Relaxed structures: Ta2O5

The crystal structure of Ta2O5 was changed from C2/m to Pmmn, C2 or I4/mmm. The composition was held, and the atoms and the lattice relaxed within each structure's symmetry.

Ta2O5 (C2/m), started as C2/m, relaxed in LDA (Quantum ESPRESSO):
{"group": "C2/m", "cell": {"a": 7.074, "b": 7.545, "c": 3.778, "beta": 114.35}, "sites": [["O", "2c", 0, 0, 0.5], ["O", "4f", 0.25, 0.25, 0.5], ["O", "4i", 0.1183, 0.5, 0.8438], ["Ta", "4i", 0.2155, 0.5, 0.403]]}
